NaInPH (P63mc)

This crystal was derived from NaAlAsH (P63mc) by replacing Al by In, then replacing As by P.

Structure relaxed by HSE06 in the program VASP. Also run on that structure: r2SCAN-L (VASP). Relaxed separately: r2SCAN (VASP) and the machine-learned potential PET-MAD-S 1.6.

Computing times, on virtual CPUs of a shared Intel Xeon server
Method | k-points | One run
HSE06 (VASP) | 5×5×2 | 4.4 min on 8 CPUs
r2SCAN (VASP) | 7×7×2 | 2.1 min on 1 CPU
r2SCAN-L (VASP) | 7×7×2 | 14 min on 1 CPU
TPSSh (VASP) | 4×4×1 | 96 s on 2 CPUs
PET-MAD-S 1.6 | n/a | under 1 s on 1 CPU
One run is the wall time to compute the 8-atom cell from scratch, at fixed geometry with those k-points, plus any analysis of its bands, orbitals and charges, which differs between methods. Semilocal runs correct the energies, forces and stresses of HSE06 (VASP) for a coarse k-mesh, and a single run's time leaves them out.

The formation energy's elemental references include orthorhombic P. r2SCAN-L is an orbital-free form of r2SCAN, which takes the density's Laplacian in place of the kinetic energy density. r2SCAN-L typically makes a semiconductor's gap 0.8 eV too narrow. The HSE06 k-mesh is coarse, which can put its gap about 0.05 eV off.

data_NaInPH
_symmetry_space_group_name_H-M 'P63mc'
_symmetry_Int_Tables_number 186
_cell_length_a 4.095
_cell_length_b 4.095
_cell_length_c 11.158
_cell_angle_alpha 90
_cell_angle_beta 90
_cell_angle_gamma 120
loop_
_atom_site_label
_atom_site_fract_x
_atom_site_fract_y
_atom_site_fract_z
H1 0 0 0.071
Na1 0.6667 0.3333 0.4905
In1 0 0 0.2343
P1 0.3333 0.6667 0.3181

Na has 3 H at 2.53 Å; In has 1 H at 1.82 and 3 P at 2.54 Å.

At 0 K, PET-MAD-S 1.6 finds no imaginary vibration in a supercell of 32 atoms.

Property | Method and value
Band gap (eV) | HSE06 gives 2.35, r2SCAN gives 1.95, r2SCAN-L gives 1.84
Formation energy (eV/atom) | HSE06 gives −0.299, r2SCAN gives −0.360, PET-MAD-S 1.6 gives −0.353
Volume per atom (Å³) | HSE06 gives 20.25, r2SCAN gives 20.02, PET-MAD-S 1.6 gives 20.11
Bulk modulus (GPa) | PET-MAD-S 1.6 gives 32
Harmonic-mean electron mass (m_e) | r2SCAN gives 0.149

In HSE06 the gap is direct; the conduction edge is mainly In s and P s.